Relaxed structures: Mg3Y3Rh2Zn

In Mg3Y3Rh2Zn, one Y atom in 9 was replaced by Ti, Lu or Hf. All runs used one cell of 27 atoms, in which the atoms and the lattice relaxed.

Mg3Y3Rh2Zn (P31m), relaxed in r2SCAN:
{"group": "P31m", "cell": {"a": 7.376, "c": 4.032}, "sites": [["Mg", "3c", 0, 0.7512, 0.4998], ["Rh", "2b", "1/3", "2/3", 0.5006], ["Y", "3c", 0, 0.4192, 0.9999], ["Zn", "1a", 0, 0, 0.9998]]}

Mg3Y3Rh2Zn (P31m), relaxed in PBEsol:
{"group": "P31m", "cell": {"a": 7.33, "c": 3.974}, "sites": [["Mg", "3c", 0, 0.7495, 0.4999], ["Rh", "2b", "1/3", "2/3", 0.5003], ["Y", "3c", 0, 0.4185, 0.9999], ["Zn", "1a", 0, 0, 0.9998]]}

Ti substituting for Y in Mg3Y3Rh2Zn (P31m), 1 in 9, relaxed in r2SCAN:
27
Lattice="7.4531 0 3.9565 -3.7226 6.3092 3.9489 -3.7226 -6.3092 3.9489" pbc="T T T"
Mg -1.856 0 1.974
Y 3.132 0 3.9
Y -1.545 -2.643 3.965
Zn -0.027 0 3.969
Zn 7.418 0 3.952
Y -1.545 2.643 3.965
Rh -0.045 -4.379 5.691
Rh -0.045 4.379 5.691
Mg -2.799 -4.75 5.898
Rh 3.734 -2.113 5.931
Mg 0.946 -1.589 5.896
Mg 0.946 1.589 5.896
Rh 3.734 2.113 5.931
Mg -2.799 4.75 5.898
Mg -1.865 0 6.061
Rh -3.772 -1.947 6.162
Rh -3.772 1.947 6.162
Y 2.158 -3.646 7.911
Y -1.506 -2.664 7.882
Ti -4.384 0 7.889
Zn 0.125 0 7.894
Y -1.506 2.664 7.882
Y 2.158 3.646 7.911
Y 3.169 0 7.956
Mg -1.861 0 9.742
Mg 0.961 -1.544 9.939
Mg 0.961 1.544 9.939

Ti substituting for Y in Mg3Y3Rh2Zn (P31m), 1 in 9, relaxed in PBEsol:
27
Lattice="7.4157 0 3.8785 -3.7035 6.3003 3.8702 -3.7035 -6.3003 3.8702" pbc="T T T"
Y 3.112 0 3.808
Y -1.552 -2.613 3.893
Zn -0.037 0 3.893
Zn 7.375 0 3.871
Y -1.552 2.613 3.893
Rh -0.037 -4.344 5.574
Rh -0.037 4.344 5.574
Mg -2.78 -4.728 5.782
Rh 3.714 -2.106 5.814
Mg 0.954 -1.598 5.772
Mg 5.544 0 5.809
Mg 0.954 1.598 5.772
Rh 3.714 2.106 5.814
Mg -2.78 4.728 5.782
Rh -3.746 -1.972 6.047
Mg -1.878 0 5.954
Rh -3.746 1.972 6.047
Y 2.149 -3.65 7.749
Y -1.477 -2.66 7.721
Ti -4.367 0 7.738
Zn 0.127 0 7.737
Y -1.477 2.66 7.721
Y 2.149 3.65 7.749
Y 3.142 0 7.809
Mg -1.867 0 9.539
Mg 0.969 -1.56 9.746
Mg 0.969 1.56 9.746

Lu substituting for Y in Mg3Y3Rh2Zn (P31m), 1 in 9, relaxed in r2SCAN:
27
Lattice="7.3791 0 4.0256 -3.6893 6.3592 4.0251 -3.6893 -6.3592 4.0251" pbc="T T T"
Mg 0.915 -1.581 2.009
Mg -1.834 0 2.009
Mg 0.915 1.581 2.009
Y -1.543 -2.675 4.029
Zn -0.011 0 4.03
Y 3.092 0 4.017
Y -1.543 2.675 4.029
Rh -0.008 -4.275 6.004
Rh 3.693 -2.123 6.039
Mg 0.92 -1.588 6.031
Mg 0.92 1.588 6.031
Rh 3.693 2.123 6.039
Rh -0.008 4.275 6.004
Rh -3.697 -2.092 6.079
Mg -1.841 0 6.066
Rh -3.697 2.092 6.079
Y 2.142 -3.689 8.049
Y -1.543 -2.662 8.047
Zn 0.03 0 8.046
Y -1.543 2.662 8.047
Y 2.142 3.689 8.049
Lu -4.302 0 8.052
Y 3.105 0 8.055
Mg -1.839 0 10.036
Mg 0.925 -1.575 10.072
Mg 0.925 1.575 10.072
Zn 0.001 0 12.073

Lu substituting for Y in Mg3Y3Rh2Zn (P31m), 1 in 9, relaxed in PBEsol:
27
Lattice="7.333 0 3.968 -3.6663 6.3253 3.9678 -3.6663 -6.3253 3.9678" pbc="T T T"
Y -1.533 -2.653 3.971
Zn -0.01 0 3.971
Y 3.068 0 3.959
Y -1.533 2.653 3.971
Mg -2.751 -4.741 5.949
Rh -0.007 -4.246 5.919
Mg 0.92 -1.589 5.945
Mg 5.497 0 5.948
Mg 0.92 1.589 5.945
Rh -0.007 4.246 5.919
Mg -2.751 4.741 5.949
Rh -3.673 -2.086 5.989
Rh 3.668 -2.11 5.952
Mg -1.84 0 5.977
Rh -3.673 2.086 5.989
Rh 3.668 2.11 5.952
Y 2.131 -3.675 7.935
Y -1.53 -2.645 7.933
Zn -7.332 0 7.933
Lu -4.278 0 7.937
Zn 0.026 0 7.932
Y 3.078 0 7.942
Y -1.53 2.645 7.933
Y 2.131 3.675 7.935
Mg 0.924 -1.579 9.928
Mg -1.838 0 9.896
Mg 0.924 1.579 9.928

Hf substituting for Y in Mg3Y3Rh2Zn (P31m), 1 in 9, relaxed in r2SCAN:
27
Lattice="7.4499 0 3.9859 -3.722 6.3126 3.9803 -3.722 -6.3126 3.9803" pbc="T T T"
Zn 0.015 0 0.008
Mg 0.921 -1.572 1.99
Mg -1.852 0 1.981
Mg 0.921 1.572 1.99
Y 3.125 0 3.942
Y -1.553 -2.658 3.987
Zn -0.028 0 3.993
Y -1.553 2.658 3.987
Rh -0.029 -4.341 5.81
Rh -0.029 4.341 5.81
Mg 0.939 -1.588 5.943
Mg 0.939 1.588 5.943
Rh 3.724 -2.109 5.97
Rh 3.724 2.109 5.97
Rh -3.766 -1.983 6.142
Mg -1.855 0 6.05
Rh -3.766 1.983 6.142
Zn 0.089 0 7.948
Y 2.163 -3.653 7.97
Y -1.526 -2.641 7.952
Hf -4.367 0 7.968
Y 3.154 0 7.996
Y -1.526 2.641 7.952
Y 2.163 3.653 7.97
Mg -1.837 0 9.884
Mg 0.945 -1.553 9.987
Mg 0.945 1.553 9.987

Hf substituting for Y in Mg3Y3Rh2Zn (P31m), 1 in 9, relaxed in PBEsol:
27
Lattice="7.3982 0 3.9226 -3.6962 6.29 3.9172 -3.6962 -6.29 3.9172" pbc="T T T"
Y -1.552 -2.632 3.928
Zn -0.032 0 3.93
Y 3.099 0 3.872
Y -1.552 2.632 3.928
Rh -0.024 -4.304 5.72
Rh -0.024 4.304 5.72
Mg 0.94 -1.592 5.846
Mg 0.94 1.592 5.846
Mg -2.778 -4.71 5.878
Rh 3.698 -2.099 5.875
Mg 5.542 0 5.869
Rh 3.698 2.099 5.875
Mg -2.778 4.71 5.878
Rh -3.736 -1.995 6.044
Mg -1.855 0 5.956
Rh -3.736 1.995 6.044
Y 2.15 -3.647 7.841
Y -1.505 -2.629 7.824
Zn -7.375 0 7.842
Hf -4.34 0 7.844
Zn 0.087 0 7.823
Y -1.505 2.629 7.824
Y 2.15 3.647 7.841
Y 3.122 0 7.875
Mg -1.834 0 9.728
Mg 0.944 -1.562 9.829
Mg 0.944 1.562 9.829
